Crystal record: BiSbO4 (Cmc21)

BiSbO4 was derived from BiNbO4 (Cmc21) by replacing Nb by Sb.

How was it computed?
We optimised the atoms and lattice with plane-wave r2SCAN in our DFT code, keeping the symmetry. We then ran the hybrid HSE06 (VASP) on the result. For comparison we relaxed it with PBEsol (our DFT code).

Computing times, on virtual CPUs of a shared AMD EPYC server
Method | k-points | One run
r2SCAN (our DFT code) | 7×5×7 | 1.9 min on 1 CPU
PBEsol (our DFT code) | 7×5×7 | 62 s on 1 CPU
r2SCAN (our DFT code, second run) | 7×5×7 | 74 s on 1 CPU
TASK (VASP) | 7×5×7 | not given
DD-r2SCANH (our DFT code) | 4×3×4 | 78 s on 2 CPUs
HSE06 (VASP) | 4×3×4 | not given
One run is the wall time to compute the 12-atom cell from scratch, at fixed geometry with those k-points, plus any analysis of its bands, orbitals and charges, which differs between methods. One run of DD-r2SCANH (our DFT code) leaves out the run for its permittivity.

Spin-orbit coupling is left out of the properties listed below, though the crystal holds Bi and Sb.

What does the calculation predict?
Property | Method and value
Band gap (eV) | r2SCAN gives 2.93, HSE06 gives 3.72, PBEsol gives 2.22
Formation energy (eV/atom) | r2SCAN gives −1.460, PBEsol gives −1.380
Volume per atom (Å³) | r2SCAN gives 13.34, PBEsol gives 13.33
Mean static permittivity | r2SCAN gives 44.1, PBEsol gives 53.4
Bulk modulus (GPa) | PBEsol gives 99

In r2SCAN the gap is indirect; the valence edge is mainly O p; the conduction edge is mainly Sb s and O p.

What is known of its stability?
At 0 K, r2SCAN finds no imaginary vibration at the zone centre, though the machine-learned potential MACE-MPA-0+D3(BJ) finds it unstable, with imaginary vibration in a supercell of 48 atoms (down to 57i cm⁻¹).

Where are the atoms?
The crystal is orthorhombic (Cmc21). Its primitive cell in extended XYZ format, in Å:
12
Lattice="3.9527 0 0 0 0 5.4656 1.9764 -7.4097 0" pbc="T T T"
O 1.976 -6.003 0.077
O 3.953 -1.407 2.809
O 1.976 -2.925 4.164
O 3.953 -4.484 1.432
O 1.976 -2.559 1.53
O 3.953 -4.851 4.263
O 1.976 -0.434 4.801
O 3.953 -6.976 2.068
Sb 1.976 -1.271 3.029
Sb 3.953 -6.139 0.296
Bi 1.976 -4.793 3.084
Bi 3.953 -2.616 0.351